Relaxed structures: Sc2InN3

Shear strain was applied to Sc2InN3 between [010] and [001]. The strain is the decrease of the right angle between them, in hundredths of a radian. Indices refer to the conventional cell of the ordered crystal (C2/m). On the cubic axes of the simpler crystal in which Sc and In aren't told apart, [001] is of the type <211> and [010] is of the type <110>. Only the atoms relaxed in the strained cells.

Sc2InN3 (C2/m), +1.8% shear strain between [010] and [001], relaxed in PBEsol (VASP):
{"group": "P-1", "cell": {"a": 5.538, "b": 5.552, "c": 5.569, "alpha": 60.25, "beta": 70.33, "gamma": 81.19}, "sites": [["In", "2i", 0, 0.3333, 0.3333], ["N", "2i", 0.258, 0.999, 0.2386], ["N", "2i", 0.2605, 0.6747, 0.9141], ["N", "2i", 0.262, 0.3235, 0.5889], ["Sc", "1a", 0, 0, 0], ["Sc", "1f", 0.5, 0, 0.5], ["Sc", "2i", 0.4992, 0.6677, 0.1666]]}

Sc2InN3 (C2/m), +3.6% shear strain between [010] and [001], relaxed in PBEsol (VASP):
{"group": "P-1", "cell": {"a": 5.538, "b": 5.538, "c": 5.569, "alpha": 70.33, "beta": 60.51, "gamma": 82.07}, "sites": [["In", "2i", 0.1668, 0.9999, 0.1668], ["N", "2i", 0.1738, 0.2598, 0.415], ["N", "2i", 0.1775, 0.7372, 0.911], ["N", "2i", 0.4979, 0.258, 0.7391], ["Sc", "1e", 0.5, 0.5, 0], ["Sc", "1f", 0.5, 0, 0.5], ["Sc", "2i", 0.1677, 0.4983, 0.6671]]}

Sc2InN3 (C2/m), +5.4% shear strain between [010] and [001], relaxed in PBEsol (VASP):
{"group": "P-1", "cell": {"a": 5.524, "b": 5.539, "c": 5.569, "alpha": 70.32, "beta": 60.78, "gamma": 82.96}, "sites": [["In", "2i", 0.1669, 0.9999, 0.1668], ["N", "2i", 0.173, 0.2591, 0.4158], ["N", "2i", 0.1786, 0.7363, 0.911], ["N", "2i", 0.4969, 0.2581, 0.7396], ["Sc", "1e", 0.5, 0.5, 0], ["Sc", "1f", 0.5, 0, 0.5], ["Sc", "2i", 0.1677, 0.4975, 0.6676]]}
